Relaxed structures: Hf2TiRu3Fe3Ge3

In Hf2TiRu3Fe3Ge3, every Ge atom was replaced by Si, Sn or Pb. Each began in the structure of Hf2TiRu3Fe3Ge3, and the atoms and the lattice relaxed within its symmetry.

Hf2TiRu3Fe3Si3 (Imm2), relaxed in PBEsol:
{"group": "Imm2", "cell": {"a": 4.191, "b": 12.586, "c": 5.939}, "sites": [["Fe", "2a", 0, 0, 0.7414], ["Fe", "4d", 0, 0.3366, 0.7547], ["Hf", "4d", 0, 0.1663, 0.0002], ["Ru", "2a", 0, 0, 0.2592], ["Ru", "4d", 0, 0.3369, 0.2447], ["Si", "2b", 0, 0.5, 0.5021], ["Si", "4d", 0, 0.1646, 0.4993], ["Ti", "2b", 0, 0.5, 0.9995]]}

Hf2TiRu3Fe3Sn3 (Imm2), relaxed in PBEsol:
{"group": "Imm2", "cell": {"a": 4.395, "b": 13.182, "c": 6.216}, "sites": [["Fe", "2a", 0, 0, 0.7425], ["Fe", "4d", 0, 0.3358, 0.754], ["Hf", "4d", 0, 0.1659, 0], ["Ru", "2a", 0, 0, 0.2577], ["Ru", "4d", 0, 0.3361, 0.2458], ["Sn", "2b", 0, 0.5, 0.5019], ["Sn", "4d", 0, 0.167, 0.4992], ["Ti", "2b", 0, 0.5, 0]]}

Hf2TiRu3Fe3Pb3 (Imm2), relaxed in PBEsol:
{"group": "Imm2", "cell": {"a": 4.456, "b": 13.358, "c": 6.3}, "sites": [["Fe", "2a", 0, 0, 0.7422], ["Fe", "4d", 0, 0.3358, 0.754], ["Hf", "4d", 0, 0.1657, 0.9998], ["Pb", "2b", 0, 0.5, 0.5022], ["Pb", "4d", 0, 0.1675, 0.4991], ["Ru", "2a", 0, 0, 0.2579], ["Ru", "4d", 0, 0.3362, 0.2458], ["Ti", "2b", 0, 0.5, 0.0002]]}

Hf2TiRu3Fe3Sn3 (Imm2), held on the lattice of Hf2TiRu3Fe3Ge3, relaxed in r2SCAN:
{"group": "Imm2", "cell": {"a": 4.264, "b": 12.797, "c": 6.038}, "sites": [["Fe", "2b", 0, 0.5, 0.257], ["Fe", "4d", 0, 0.1645, 0.2463], ["Hf", "4d", 0, 0.3341, 0], ["Ru", "2b", 0, 0.5, 0.7419], ["Ru", "4d", 0, 0.1639, 0.7543], ["Sn", "2a", 0, 0, 0.4981], ["Sn", "4d", 0, 0.3328, 0.5009], ["Ti", "2a", 0, 0, 0.9999]]}

Hf2TiRu3Fe3Sn3 (Imm2), held on the lattice of Hf2TiRu3Fe3Ge3, relaxed in PBEsol:
{"group": "Imm2", "cell": {"a": 4.245, "b": 12.739, "c": 6.011}, "sites": [["Fe", "2b", 0, 0.5, 0.2575], ["Fe", "4d", 0, 0.1643, 0.2461], ["Hf", "4d", 0, 0.3343, 0], ["Ru", "2b", 0, 0.5, 0.7415], ["Ru", "4d", 0, 0.1637, 0.7545], ["Sn", "2a", 0, 0, 0.4979], ["Sn", "4d", 0, 0.3325, 0.501], ["Ti", "2a", 0, 0, 0]]}
